Trigonal AgPO3 from first principles

AgPO3 was modelled from AgTaO3 (R3c) by replacing Ta by P.

Method
The geometry is from r2SCAN (VASP, 520 eV cutoff) under symmetry constraints. Values from the machine-learned potential SevenNet-l3i5 follow a separate relaxation.

Computing times, on virtual CPUs of a shared server
Method | k-points | One run
r2SCAN (VASP) | 8×8×8 | not given
r2SCAN (GPAW) | 8×8×8 | 7.9 min on 8 CPUs
r2SCAN+rVV10 (VASP) | 8×8×8 | not given
SevenNet-l3i5 | n/a | under 1 s on 1 CPU
One run is the wall time to compute the 10-atom cell from scratch, at fixed geometry with those k-points, plus any analysis of its bands, orbitals and charges, which differs between methods.

A machine-learned potential finds that this structure, once disturbed, distorts and gains at least 683 meV per atom. The density of states is a broadened average over interpolated bands, and can be 20% or more from the value at the Fermi level itself. The orbitals' densities at the program's own Fermi level add up to more than the r2SCAN density of states. Two such values in three are over 10% too low, and some by half. The formation energy's elemental references include orthorhombic P.

Structure
The crystal is trigonal (R-3c). Its primitive cell in extended XYZ format, in Å:
10
Lattice="2.5134 1.4511 4.1179 -2.5134 1.4511 4.1179 0 -2.9022 4.1179" pbc="T T T"
O 0.247 -1.451 5.142
O -1.38 0.511 5.142
O 1.133 0.94 5.142
O 1.38 -0.511 7.201
O -0.247 1.451 7.201
O -1.133 -0.94 7.201
Ag 0 0 9.26
Ag 0 0 3.083
P 0 0 12.348
P 0 0 6.171

Properties
Method | Formation energy (eV/atom) | Volume per atom (Å³) | Density of states at E_F (states/eV per atom)
r2SCAN | −0.873 | 9.01 | 0.16
SevenNet-l3i5 | −0.701 | 9.40 | n/a

It has no band gap in r2SCAN, and the states at the Fermi level are mainly Ag d and O p. In GPAW, r2SCAN gives a formation energy of −0.793 eV/atom.

Stability
At 0 K, SevenNet-l3i5 finds it unstable, with imaginary vibration at the zone centre (down to 445i cm⁻¹).